Relaxed structures from a DFT study of interstitial Pd in GeTe (R3m)

They can include metastable forms and reference structures, such as a clean host or a free molecule. Learned potentials proposed many of the starting structures, and made any amorphous part.

A periodic cell (Ge25PdTe25, charge +2), relaxed in r2SCAN+rVV10:
51
Lattice="0 0 -10.8076 10.4285 6.0209 -3.6025 0 -12.0418 -3.6025" pbc="T T T"
Ge 10.402 -6.031 -17.929
Te 8.415 -7.163 -16.289
Ge 8.284 -4.809 -14.434
Ge 10.345 -1.237 -14.443
Te 4.165 -9.634 -12.981
Te 2.102 -6.005 -12.996
Te 6.244 -5.989 -12.966
Te 4.184 -2.387 -12.964
Te 0.006 -9.552 -12.916
Te 8.348 -2.365 -12.924
Te 6.242 1.22 -12.913
Ge 6.201 -3.657 -10.956
Ge 4.049 -7.224 -10.948
Ge 2.052 -3.638 -10.883
Ge 4.133 -0.041 -10.924
Ge 8.304 -0.044 -10.912
Ge 6.17 3.56 -10.893
Ge 10.406 3.553 -10.844
Te 8.381 -4.729 -9.465
Te 4.23 -4.805 -9.371
Te 6.274 -1.196 -9.407
Te 8.363 2.383 -9.373
Te 2.1 -8.406 -9.342
Te 0.029 -4.762 -9.332
Te 2.152 -1.228 -9.322
Ge 0.019 -9.661 -7.356
Ge 10.377 1.155 -7.369
Ge 8.298 4.765 -7.387
Ge 4.117 -9.662 -7.269
Ge 2.027 -6.074 -7.27
Ge 4.1 -2.472 -7.253
Ge 8.3 -2.446 -7.271
Ge 6.203 1.081 -7.348
Ge 6.151 -6.039 -7.188
Ge 2.044 1.168 -7.243
Te 6.187 3.56 -5.929
Te 2.09 -10.832 -5.773
Te 0.026 -7.224 -5.775
Te 8.382 0.045 -5.771
Te 4.163 -7.237 -5.7
Te 2.122 -3.623 -5.725
Te 6.305 -3.6 -5.716
Te 0.044 0.025 -5.703
Te 4.201 0 -5.746
Pd 8.28 4.735 -4.631
Ge 2.085 -1.184 -3.758
Ge 2.041 -8.447 -3.715
Ge 4.12 -4.841 -3.693
Ge 6.181 -1.237 -3.653
Ge 8.275 2.294 -3.619
Te 0.116 -2.445 -2.28

A periodic cell (Ge25PdTe25, charge +2, atomic moments summing to 1.4 μB), relaxed in r2SCAN+rVV10:
51
Lattice="0 0 -10.8076 10.4285 6.0209 -3.6025 0 -12.0418 -3.6025" pbc="T T T"
Te 8.434 -7.163 -16.302
Ge 8.305 -4.809 -14.436
Ge 10.378 -1.22 -14.447
Ge 8.313 2.279 -14.416
Ge 10.414 6.012 -14.324
Te 2.068 -5.993 -13.009
Te 6.243 -6 -12.979
Te 4.202 -2.398 -12.988
Te 0.013 -9.57 -12.9
Te 8.371 -2.375 -12.922
Te 6.263 1.235 -12.941
Ge 4.038 -7.197 -10.981
Ge 6.198 -3.667 -10.95
Ge 2.026 -3.63 -10.863
Ge 4.124 -0.053 -10.867
Ge 8.297 -0.056 -10.899
Ge 6.177 3.563 -10.896
Ge 10.42 3.576 -10.833
Te 6.125 -8.501 -9.605
Te 8.365 -4.774 -9.45
Te 2.088 -8.405 -9.351
Te 4.22 -4.824 -9.377
Te 6.268 -1.238 -9.4
Te 4.158 2.395 -9.373
Te 8.353 2.383 -9.379
Te 0.047 -4.784 -9.299
Te 2.145 -1.229 -9.299
Ge 6.221 1.08 -7.379
Ge 10.357 1.178 -7.351
Ge 8.254 4.763 -7.44
Ge 0.041 -9.661 -7.334
Ge 8.302 -2.464 -7.265
Ge 2.06 1.187 -7.254
Ge 2.05 -6.034 -7.246
Ge 6.155 -6.006 -7.196
Ge 4.138 -2.446 -7.25
Te 0.026 -7.211 -5.775
Te 8.366 0.044 -5.773
Te 4.197 -7.24 -5.731
Te 2.136 -3.609 -5.722
Te 6.309 -3.588 -5.694
Te 0.049 0.026 -5.704
Te 4.197 -0.013 -5.749
Pd 8.155 4.667 -4.642
Ge 2.023 -8.447 -3.666
Ge 4.109 -4.833 -3.701
Ge 2.091 -1.155 -3.741
Ge 4.139 2.386 -3.695
Ge 6.235 -1.24 -3.645
Te 0.06 -2.414 -2.254
Te 2.11 1.214 -2.18

A periodic cell (Ge25PdTe25, charge +4), relaxed in r2SCAN+rVV10:
51
Lattice="0 0 -10.8076 10.4285 6.0209 -3.6025 0 -12.0418 -3.6025" pbc="T T T"
Te 8.455 -7.146 -16.283
Ge 8.314 -4.79 -14.4
Ge 6.281 -1.211 -14.409
Ge 10.389 -1.203 -14.411
Ge 8.361 2.335 -14.317
Te 2.075 -5.998 -13.036
Te 6.24 -5.992 -12.982
Te 4.222 -2.379 -13.014
Te 0.008 -9.535 -12.889
Te 8.39 -2.363 -12.907
Te 6.286 1.263 -12.937
Ge 4.033 -7.185 -10.967
Ge 6.191 -3.683 -10.95
Ge 4.134 -0.066 -10.858
Ge 8.311 -0.052 -10.889
Ge 6.183 3.56 -10.871
Ge 2.031 -3.645 -10.829
Ge 0.026 0.008 -10.662
Te 6.144 -8.488 -9.621
Te 8.352 -4.807 -9.482
Te 4.23 -4.824 -9.381
Te 6.261 -1.241 -9.424
Te 4.168 2.39 -9.388
Te 8.361 2.367 -9.376
Te 2.092 -8.41 -9.332
Te 0.066 -4.779 -9.257
Te 2.174 -1.264 -9.286
Ge 8.263 4.77 -7.473
Ge 6.245 1.089 -7.375
Ge 10.357 1.192 -7.353
Ge 0.057 -9.648 -7.336
Ge 4.178 -9.623 -7.31
Ge 2.09 -6.013 -7.192
Ge 0.012 -2.441 -7.187
Ge 4.154 -2.445 -7.192
Ge 8.307 -2.449 -7.219
Ge 2.071 1.188 -7.209
Ge 6.22 -6.013 -7.107
Te 2.116 -10.812 -5.832
Te 0.042 -7.205 -5.792
Te 8.386 0.072 -5.773
Te 4.22 -7.24 -5.709
Te 2.143 -3.602 -5.698
Te 6.33 -3.587 -5.655
Te 0.057 0.028 -5.686
Te 4.204 -0.005 -5.735
Pd 8.204 4.664 -4.664
Ge 2.129 -1.113 -3.756
Ge 2.034 -8.434 -3.669
Ge 4.131 -4.815 -3.697
Te 0.046 -2.403 -2.297

A periodic cell (Ge25PdTe25), relaxed in r2SCAN+rVV10:
51
Lattice="0 0 -10.8076 10.4285 6.0209 -3.6025 0 -12.0418 -3.6025" pbc="T T T"
Ge 8.329 -4.841 -14.467
Ge 10.383 -1.226 -14.448
Te 2.096 -6.025 -12.953
Te -0.001 -9.63 -12.918
Te 6.258 -6.027 -12.928
Te 4.183 -2.427 -12.948
Te 8.35 -2.412 -12.933
Te 6.273 1.201 -12.93
Te 8.363 4.827 -12.899
Ge 4.186 -7.047 -10.992
Ge 6.254 -3.632 -10.856
Ge 10.411 -3.619 -10.871
Ge 4.118 -0.099 -10.922
Ge 8.302 -0.007 -10.874
Ge 6.253 3.606 -10.915
Ge 10.403 3.612 -10.866
Ge 2.059 -3.639 -10.825
Te 4.129 2.379 -9.577
Te 2.055 -8.39 -9.309
Te 0.034 -4.824 -9.306
Te 4.215 -4.77 -9.291
Te 8.379 -4.79 -9.329
Te 2.091 -1.212 -9.315
Te 6.258 -1.196 -9.349
Te 10.417 -1.185 -9.339
Te 8.339 2.411 -9.323
Te 10.4 6.003 -9.294
Ge 6.423 1.123 -7.389
Ge 10.415 1.209 -7.253
Ge 2.034 -6.037 -7.245
Ge 6.229 -6.032 -7.224
Ge 4.136 -2.442 -7.247
Ge 8.31 -2.427 -7.222
Ge 2.022 1.162 -7.221
Ge 8.366 4.828 -7.243
Pd 4.418 2.551 -6.895
Te 4.176 -7.211 -5.722
Te 2.091 -3.606 -5.729
Te 6.268 -3.583 -5.701
Te 4.188 -0.049 -5.71
Te 8.409 0.014 -5.691
Te 6.444 3.718 -5.577
Ge 1.978 -8.431 -3.717
Ge 4.148 -4.852 -3.671
Ge 2.07 -1.215 -3.667
Ge 4.126 2.381 -3.651
Ge 6.221 -1.243 -3.642
Ge 8.323 2.385 -3.624
Ge 10.402 6.001 -3.645
Te 0.044 -2.391 -2.124
Te 2.071 1.197 -2.122

A periodic cell (Ge25PdTe25, charge +1, atomic moments summing to 0.7 μB), relaxed in r2SCAN+rVV10:
51
Lattice="0 0 -10.8076 10.4285 6.0209 -3.6025 0 -12.0418 -3.6025" pbc="T T T"
Te 8.406 -7.171 -16.296
Ge 10.365 -1.232 -14.464
Ge 8.29 -4.808 -14.445
Ge 10.4 6.004 -14.349
Te 4.164 -9.635 -12.967
Te 2.092 -6.001 -12.984
Te 6.244 -5.993 -12.968
Te 4.185 -2.389 -12.965
Te 0.009 -9.575 -12.914
Te 8.352 -2.367 -12.931
Te 6.242 1.219 -12.917
Ge 4.055 -7.216 -10.953
Ge 2.058 -3.638 -10.886
Ge 6.198 -3.65 -10.949
Ge 4.129 -0.035 -10.903
Ge 8.295 -0.045 -10.903
Ge 6.175 3.562 -10.901
Ge 10.413 3.561 -10.851
Te 8.375 -4.726 -9.455
Te 2.099 -8.408 -9.352
Te 4.218 -4.808 -9.365
Te 6.274 -1.21 -9.388
Te 8.36 2.386 -9.372
Te 0.05 -4.781 -9.32
Te 2.14 -1.22 -9.318
Ge 6.212 1.093 -7.35
Ge 10.378 1.156 -7.356
Ge 8.288 4.77 -7.379
Ge 0.017 -9.659 -7.346
Ge 2.031 -6.07 -7.277
Ge 4.12 -2.456 -7.267
Ge 8.304 -2.439 -7.277
Ge 2.051 1.176 -7.272
Ge 6.159 -6.029 -7.205
Te 6.156 3.554 -5.927
Te 0.022 -7.226 -5.77
Te 4.197 0.001 -5.753
Te 8.373 0.035 -5.763
Te 2.093 -10.83 -5.748
Te 4.17 -7.239 -5.707
Te 2.129 -3.622 -5.731
Te 6.303 -3.583 -5.71
Te 0.045 0.025 -5.717
Pd 8.25 4.717 -4.638
Ge 2.039 -8.454 -3.696
Ge 4.117 -4.843 -3.691
Ge 2.084 -1.183 -3.747
Ge 6.189 -1.241 -3.67
Ge 4.116 2.376 -3.664
Ge 8.291 2.292 -3.624
Te 0.112 -2.444 -2.264

A periodic cell (Ge25PdTe25, charge +3, atomic moments summing to 0.7 μB), relaxed in r2SCAN+rVV10:
51
Lattice="0 0 -10.8076 10.4285 6.0209 -3.6025 0 -12.0418 -3.6025" pbc="T T T"
Ge 10.407 -6.027 -17.898
Te 8.438 -7.153 -16.283
Ge 8.29 -4.81 -14.424
Ge 10.358 -1.228 -14.43
Ge 8.299 2.281 -14.409
Te 2.083 -5.998 -13.022
Te 6.24 -5.991 -12.976
Te 4.203 -2.394 -12.988
Te 0.005 -9.545 -12.901
Te 8.364 -2.368 -12.918
Te 6.26 1.235 -12.932
Ge 4.031 -7.212 -10.969
Ge 6.192 -3.675 -10.96
Ge 2.024 -3.634 -10.864
Ge 4.128 -0.057 -10.893
Ge 8.3 -0.054 -10.915
Ge 6.171 3.562 -10.893
Ge 10.411 3.564 -10.83
Te 8.373 -4.772 -9.469
Te 4.231 -4.817 -9.376
Te 6.269 -1.224 -9.421
Te 4.165 2.401 -9.387
Te 8.359 2.379 -9.383
Te 2.096 -8.404 -9.339
Te 0.033 -4.761 -9.304
Te 2.161 -1.241 -9.306
Ge 0.037 -9.666 -7.353
Ge 6.205 1.072 -7.372
Ge 10.354 1.167 -7.368
Ge 8.257 4.753 -7.445
Ge 8.295 -2.466 -7.26
Ge 2.046 -6.049 -7.239
Ge 6.156 -6.015 -7.174
Ge 4.117 -2.462 -7.235
Ge 2.05 1.175 -7.228
Te 6.158 3.552 -5.988
Te 0.029 -7.211 -5.783
Te 8.377 0.053 -5.775
Te 4.191 -7.235 -5.721
Te 2.134 -3.612 -5.718
Te 6.317 -3.6 -5.693
Te 0.05 0.029 -5.693
Te 4.202 -0.005 -5.741
Pd 8.217 4.698 -4.634
Ge 2.085 -1.159 -3.757
Ge 2.022 -8.443 -3.687
Ge 4.113 -4.834 -3.706
Ge 4.136 2.386 -3.696
Ge 6.218 -1.233 -3.633
Te 0.073 -2.422 -2.276
Te 2.102 1.213 -2.202

A periodic cell (Ge25PdTe25, charge +1, atomic moments summing to 0.7 μB), relaxed in r2SCAN+rVV10:
51
Lattice="0 0 -10.8076 10.4285 6.0209 -3.6025 0 -12.0418 -3.6025" pbc="T T T"
Ge 10.414 -1.324 -14.552
Ge 6.2 -8.439 -14.444
Ge 4.197 -4.844 -14.423
Ge 8.321 -4.83 -14.436
Te 10.328 1.142 -13.178
Te 0.057 -9.644 -12.956
Te 2.134 -6.007 -12.951
Te 4.214 -9.601 -12.923
Te 6.337 -6.005 -12.891
Te 4.25 -2.359 -12.887
Te 8.405 -2.397 -12.923
Te 6.293 1.254 -12.929
Te 8.399 4.841 -12.949
Ge 4.14 -7.213 -10.91
Ge 8.303 -7.216 -10.864
Ge 2.051 -3.621 -10.935
Ge 6.264 -3.578 -10.901
Ge 4.212 -0.002 -10.906
Ge 10.393 -3.629 -10.839
Ge 8.311 -0.013 -10.841
Ge 10.229 3.689 -10.838
Te 6.274 -8.375 -9.364
Te 4.262 -4.78 -9.391
Te 2.16 -1.121 -9.399
Te 2.138 -8.38 -9.347
Te 8.389 -4.782 -9.327
Te 6.307 -1.178 -9.313
Te 8.363 2.423 -9.302
Pd 1.734 -3.719 -8.059
Ge 6.218 -6.002 -7.262
Ge 8.32 -2.423 -7.255
Ge 2.086 1.188 -7.265
Ge 6.227 1.196 -7.261
Ge 10.388 1.194 -7.28
Ge 4.14 -9.64 -7.235
Ge 2.04 -6.142 -7.209
Ge 4.153 -2.416 -7.147
Te 2.139 -10.775 -5.686
Te 0.019 -7.202 -5.694
Te 4.24 -7.173 -5.692
Te 6.338 -3.601 -5.69
Te 0.084 0.033 -5.697
Te 8.363 0.019 -5.734
Te 4.222 0.062 -5.693
Te 2.233 -3.551 -5.436
Ge 2.068 -8.454 -3.657
Ge 8.231 2.449 -3.744
Ge 10.42 5.996 -3.703
Ge 2.074 -1.172 -3.62
Ge 6.255 -1.198 -3.642
Te 0.029 -2.367 -2.143

A periodic cell (Ge25PdTe25, charge +1, atomic moments summing to 0.7 μB), relaxed in r2SCAN+rVV10:
51
Lattice="0 0 -10.8076 10.4285 6.0209 -3.6025 0 -12.0418 -3.6025" pbc="T T T"
Te 8.349 -7.22 -16.539
Ge 8.342 -4.81 -14.54
Ge 10.405 -1.207 -14.47
Te 6.21 -6.037 -13.237
Te 4.172 -9.617 -12.957
Te 2.091 -5.997 -12.959
Te 4.189 -2.414 -12.967
Te 6.253 1.188 -12.956
Te 10.418 1.219 -12.955
Te 0.015 -9.609 -12.943
Te 10.416 -6.009 -12.936
Te 8.342 -2.4 -12.948
Ge 6.306 -3.388 -11.024
Ge 6.207 3.52 -10.954
Ge 2.032 -3.623 -10.853
Ge 4.123 -0.003 -10.855
Ge 8.321 0.012 -10.867
Ge 10.378 3.627 -10.888
Ge 2.044 -10.839 -10.849
Ge 4.083 -7.258 -10.846
Pd 6.357 -5.864 -10.586
Te 8.329 2.451 -9.365
Te 2.044 -8.435 -9.286
Te 4.103 -4.778 -9.283
Te 2.099 -1.189 -9.329
Te 6.276 -1.131 -9.319
Te 8.466 -4.737 -9.244
Ge 0.01 -9.604 -7.285
Ge 4.132 -9.642 -7.277
Ge 2.06 -6.023 -7.28
Ge 6.207 -6.023 -7.266
Ge 6.201 1.183 -7.258
Ge 8.476 4.773 -7.346
Ge 10.386 -6.041 -7.233
Ge 4.108 -2.413 -7.248
Ge 8.303 -2.41 -7.246
Ge 10.39 1.195 -7.246
Te 2.101 -10.81 -5.756
Te 4.151 -7.219 -5.758
Te 2.058 -3.58 -5.75
Te 0.014 -7.198 -5.747
Te 6.251 -3.582 -5.734
Te 4.167 0.014 -5.738
Te 8.349 0.034 -5.729
Te 6.258 3.581 -5.713
Ge 4.068 -4.792 -3.754
Ge 2.037 -8.436 -3.689
Ge 2.057 -1.204 -3.667
Ge 6.223 -1.226 -3.683
Ge 8.29 2.374 -3.645
Te 0.064 -2.404 -2.104

A periodic cell (Ge25PdTe25), relaxed in r2SCAN+rVV10:
51
Lattice="0 0 -10.8076 10.4285 6.0209 -3.6025 0 -12.0418 -3.6025" pbc="T T T"
Ge 8.299 -4.822 -14.472
Ge 10.398 -1.227 -14.468
Te 2.101 -5.993 -12.957
Te 6.238 -5.985 -12.964
Te 10.426 -6.003 -12.962
Te 4.235 -2.415 -12.995
Te 8.362 -2.389 -12.952
Te 0.048 -9.576 -12.887
Te 4.194 -9.606 -12.91
Te 6.276 1.211 -12.907
Te 10.421 1.223 -12.914
Te 8.341 4.8 -12.905
Pd 1.738 -1.3 -11.817
Ge 4.146 -7.231 -10.863
Ge 8.225 -7.198 -10.943
Ge 10.401 -3.655 -10.909
Ge 6.231 -3.62 -10.871
Ge 8.308 -0.01 -10.856
Ge 10.372 3.587 -10.921
Ge 2.061 -10.823 -10.83
Ge 2.052 -3.683 -10.811
Ge 4.161 -0.012 -10.776
Ge 6.223 3.586 -10.85
Te 6.257 -8.408 -9.352
Te 2.111 -8.395 -9.323
Te 4.247 -4.81 -9.299
Te 8.367 -4.819 -9.349
Te 6.307 -1.2 -9.301
Te 8.344 2.408 -9.338
Te 2.167 -1.179 -9.122
Ge 10.411 1.082 -7.354
Ge 2.055 -6.057 -7.266
Ge 6.201 -6.029 -7.279
Ge 8.326 -2.432 -7.254
Ge 6.246 1.189 -7.281
Ge 10.259 -5.958 -7.21
Ge 4.182 -2.438 -7.232
Te 10.243 3.492 -5.942
Te 2.126 -10.762 -5.8
Te 0.027 -7.263 -5.763
Te 2.101 -3.624 -5.764
Te 8.37 -0.011 -5.753
Te 4.195 -7.218 -5.747
Te 6.307 -3.613 -5.721
Te 4.216 0.02 -5.716
Ge 2.064 -8.43 -3.664
Ge 4.122 -4.826 -3.706
Ge 2.02 -1.236 -3.724
Ge 6.252 -1.185 -3.687
Ge 4.206 2.389 -3.7
Ge 8.304 2.39 -3.638

A periodic cell (Ge25PdTe25), relaxed in r2SCAN+rVV10:
51
Lattice="0 0 -10.8076 10.4285 6.0209 -3.6025 0 -12.0418 -3.6025" pbc="T T T"
Te 8.338 -7.177 -16.584
Ge 6.23 -8.422 -14.488
Ge 8.322 -4.818 -14.496
Ge 10.393 -1.204 -14.49
Te 0.014 -9.597 -12.983
Te 4.191 -9.577 -12.953
Te 2.08 -5.979 -12.935
Te 6.329 -5.994 -12.924
Te 8.392 -2.387 -12.932
Te 6.275 1.256 -12.938
Te 4.242 -2.362 -12.73
Ge 2.03 -10.845 -10.953
Ge 10.336 3.648 -10.964
Ge 4.134 -7.245 -10.897
Ge 8.286 -7.225 -10.908
Ge 2.027 -3.626 -10.937
Ge 6.259 -3.631 -10.87
Ge 10.405 -3.618 -10.885
Ge 4.142 0.029 -10.858
Ge 8.328 0.004 -10.921
Te 2.111 -8.431 -9.383
Te 6.28 -8.403 -9.379
Te 0.003 -4.798 -9.369
Te 4.191 -4.811 -9.388
Te 8.384 -4.802 -9.35
Te 2.078 -1.161 -9.38
Te 6.305 -1.16 -9.351
Te 8.355 2.448 -9.381
Ge 2.065 -6.115 -7.366
Ge 4.117 -2.418 -7.384
Ge 4.148 -9.614 -7.294
Ge 6.211 -6.035 -7.343
Ge 10.375 -6.018 -7.296
Ge 8.337 -2.369 -7.331
Ge 6.295 1.208 -7.343
Ge 10.39 1.198 -7.267
Te 1.957 -3.687 -5.942
Te 4.204 0.134 -5.864
Te 0.025 -7.209 -5.775
Te 4.193 -7.179 -5.768
Te 6.342 -3.617 -5.845
Te 0.031 0.017 -5.766
Te 2.136 -10.757 -5.713
Te 8.358 0.026 -5.729
Pd 3.95 -2.406 -4.677
Ge 2.045 -8.439 -3.696
Ge 8.314 2.404 -3.685
Ge 4.138 -4.846 -3.62
Ge 6.239 -1.196 -3.592
Ge 1.967 -1.141 -3.628
Te 0.006 -2.406 -2.122

A periodic cell (Ge25PdTe25, charge +2), relaxed in r2SCAN+rVV10:
51
Lattice="0 0 -10.8076 10.4285 6.0209 -3.6025 0 -12.0418 -3.6025" pbc="T T T"
Ge 10.402 -1.339 -14.597
Ge 6.171 -8.435 -14.397
Ge 8.327 -4.832 -14.406
Ge 6.281 -1.187 -14.393
Te 10.366 1.182 -13.339
Te 0.07 -9.655 -12.987
Te 2.146 -5.952 -12.971
Te 8.413 4.838 -12.966
Te 4.197 -9.561 -12.887
Te 8.447 -2.403 -12.916
Te 4.29 -2.333 -12.853
Te 6.307 1.303 -12.916
Te 6.365 -5.966 -12.847
Ge 2.063 -3.616 -11.01
Ge 8.28 -7.209 -10.864
Ge 4.148 -7.135 -10.886
Ge 6.28 -3.605 -10.867
Ge 4.189 0.015 -10.87
Ge 10.061 3.734 -10.888
Ge 10.383 -3.671 -10.791
Ge 8.322 -0.003 -10.818
Te 2.133 -8.367 -9.372
Te 6.259 -8.347 -9.387
Te 8.418 -4.815 -9.284
Te 4.256 -4.721 -9.339
Te 2.203 -1.167 -9.339
Te 6.345 -1.149 -9.322
Te 8.293 2.468 -9.309
Pd 1.216 -4.102 -7.658
Ge 1.997 -6.385 -7.296
Ge 6.148 -5.903 -7.333
Ge 8.349 -2.429 -7.29
Ge 2.132 1.064 -7.331
Ge 6.238 1.226 -7.292
Ge 4.135 -9.636 -7.194
Ge 4.239 -2.366 -7.138
Te 4.184 -7.09 -5.753
Te 8.407 0.047 -5.808
Te 0.019 -7.281 -5.709
Te 6.391 -3.563 -5.707
Te 0.12 -0.042 -5.75
Te 4.28 0.097 -5.707
Te 2.173 -10.765 -5.637
Te 2.364 -3.446 -5.471
Ge 8.198 2.471 -3.788
Ge 2.062 -8.479 -3.667
Ge 0.009 -4.802 -3.686
Ge 4.195 -4.81 -3.626
Ge 2.098 -1.182 -3.623
Te 0.083 -2.377 -2.159
Ge 0.056 -0.05 -0.069

A periodic cell (Ge25PdTe25, charge +2, atomic moments summing to 1.4 μB), relaxed in r2SCAN+rVV10:
51
Lattice="0 0 -10.8076 10.4285 6.0209 -3.6025 0 -12.0418 -3.6025" pbc="T T T"
Ge 10.407 -1.329 -14.561
Ge 6.224 -8.409 -14.426
Ge 4.187 -4.838 -14.417
Ge 8.327 -4.839 -14.414
Te 10.321 1.142 -13.199
Te 0.045 -9.655 -12.973
Te 2.125 -6.013 -12.959
Te 8.41 4.831 -12.951
Te 4.219 -9.585 -12.948
Te 6.334 -5.994 -12.881
Te 4.252 -2.358 -12.869
Te 8.396 -2.406 -12.916
Te 6.281 1.255 -12.916
Ge 2.008 -3.649 -11.018
Ge 4.115 -7.217 -10.92
Ge 8.283 -7.22 -10.869
Ge 6.266 -3.556 -10.899
Ge 4.239 -0.01 -10.908
Ge 8.325 -0.004 -10.867
Ge 10.418 -3.633 -10.814
Ge 10.272 3.68 -10.823
Te 2.13 -8.37 -9.351
Te 6.25 -8.374 -9.368
Te 4.226 -4.788 -9.399
Te 2.139 -1.15 -9.406
Te 8.394 -4.788 -9.335
Te 6.31 -1.169 -9.348
Te 8.385 2.421 -9.314
Pd 1.814 -3.703 -8.148
Ge 10.377 1.185 -7.283
Ge 4.138 -9.628 -7.206
Ge 2.05 -6.135 -7.208
Ge 6.192 -5.996 -7.249
Ge 8.329 -2.442 -7.238
Ge 2.068 1.154 -7.239
Ge 6.214 1.212 -7.238
Ge 4.197 -2.392 -7.085
Te 2.14 -10.779 -5.677
Te 0.023 -7.184 -5.705
Te 4.233 -7.156 -5.672
Te 6.355 -3.611 -5.661
Te 0.085 0.024 -5.669
Te 8.36 0.021 -5.746
Te 4.22 0.088 -5.663
Te 2.243 -3.534 -5.453
Ge 8.229 2.452 -3.759
Ge 2.061 -8.466 -3.672
Ge 10.404 5.973 -3.711
Ge 2.076 -1.183 -3.607
Ge 6.255 -1.199 -3.617
Te 0.016 -2.37 -2.147

A periodic cell (Ge25PdTe25), relaxed in r2SCAN+rVV10:
51
Lattice="0 0 -10.8076 10.4285 6.0209 -3.6025 0 -12.0418 -3.6025" pbc="T T T"
Ge 10.409 -1.316 -14.551
Ge 6.21 -8.43 -14.463
Ge 8.338 -4.822 -14.451
Te 10.307 1.127 -13.16
Te 2.133 -6.008 -12.952
Te 0.054 -9.646 -12.948
Te 4.216 -9.603 -12.928
Te 6.338 -6.004 -12.902
Te 4.251 -2.361 -12.901
Te 8.395 -2.397 -12.936
Te 6.285 1.247 -12.936
Te 8.384 4.834 -12.943
Ge 4.134 -7.224 -10.902
Ge 8.301 -7.219 -10.863
Ge 2.039 -3.634 -10.934
Ge 6.26 -3.582 -10.892
Ge 10.404 -3.627 -10.856
Ge 4.205 -0.006 -10.894
Ge 8.314 -0.01 -10.832
Ge 10.261 3.693 -10.838
Te 4.261 -4.797 -9.385
Te 2.148 -1.125 -9.39
Te 0.079 -11.977 -9.272
Te 2.126 -8.387 -9.337
Te 6.266 -8.374 -9.347
Te 8.389 -4.78 -9.328
Te 6.298 -1.18 -9.296
Te 8.37 2.416 -9.294
Pd 1.743 -3.726 -8.087
Ge 6.233 -6.01 -7.265
Ge 2.079 1.196 -7.259
Ge 6.234 1.196 -7.254
Ge 10.399 1.198 -7.299
Ge 4.154 -9.626 -7.246
Ge 2.061 -6.126 -7.222
Ge 8.32 -2.419 -7.246
Ge 4.152 -2.416 -7.146
Te 2.138 -10.772 -5.697
Te 0.018 -7.189 -5.691
Te 4.262 -7.185 -5.677
Te 6.33 -3.591 -5.684
Te 8.363 0.02 -5.723
Te 4.222 0.055 -5.689
Te 2.213 -3.554 -5.435
Ge 2.064 -8.453 -3.661
Ge 6.26 -1.196 -3.671
Ge 8.237 2.443 -3.741
Ge 10.406 5.992 -3.693
Ge 4.196 -4.839 -3.628
Ge 2.079 -1.172 -3.628
Te 0.028 -2.367 -2.14

A periodic cell (Ge25PdTe25, charge +3, atomic moments summing to 0.7 μB), relaxed in r2SCAN+rVV10:
51
Lattice="0 0 -10.8076 10.4285 6.0209 -3.6025 0 -12.0418 -3.6025" pbc="T T T"
Ge 10.401 -1.342 -14.56
Ge 6.215 -8.42 -14.409
Ge 4.186 -4.846 -14.404
Ge 8.314 -4.847 -14.4
Ge 6.25 -1.201 -14.4
Te 10.341 1.151 -13.219
Te 0.053 -9.652 -12.987
Te 2.127 -6.01 -12.962
Te 8.422 4.832 -12.961
Te 4.218 -9.584 -12.942
Te 6.334 -5.995 -12.872
Te 4.254 -2.353 -12.855
Te 8.405 -2.405 -12.905
Te 6.289 1.262 -12.909
Ge 2.023 -3.635 -11.014
Ge 4.114 -7.207 -10.928
Ge 8.29 -7.216 -10.872
Ge 6.266 -3.558 -10.904
Ge 4.239 -0.009 -10.917
Ge 8.322 -0.007 -10.868
Ge 10.404 -3.63 -10.8
Ge 10.236 3.681 -10.826
Te 2.135 -8.366 -9.363
Te 6.258 -8.373 -9.389
Te 4.225 -4.772 -9.401
Te 2.155 -1.154 -9.411
Te 6.312 -1.17 -9.362
Te 8.395 -4.79 -9.333
Te 8.378 2.427 -9.312
Pd 1.776 -3.702 -8.106
Ge 8.333 -2.445 -7.257
Ge 6.208 1.213 -7.252
Ge 10.372 1.184 -7.277
Ge 4.125 -9.636 -7.192
Ge 2.033 -6.143 -7.195
Ge 6.187 -5.989 -7.247
Ge 2.073 1.151 -7.245
Ge 4.2 -2.398 -7.084
Te 8.363 0.021 -5.767
Te 2.141 -10.779 -5.668
Te 0.022 -7.192 -5.7
Te 4.223 -7.137 -5.679
Te 6.372 -3.619 -5.67
Te 0.099 0.002 -5.685
Te 4.217 0.097 -5.67
Te 2.269 -3.531 -5.452
Ge 8.219 2.448 -3.762
Ge 2.066 -8.462 -3.671
Ge 10.419 5.971 -3.719
Ge 2.066 -1.181 -3.595
Te 0.019 -2.37 -2.149
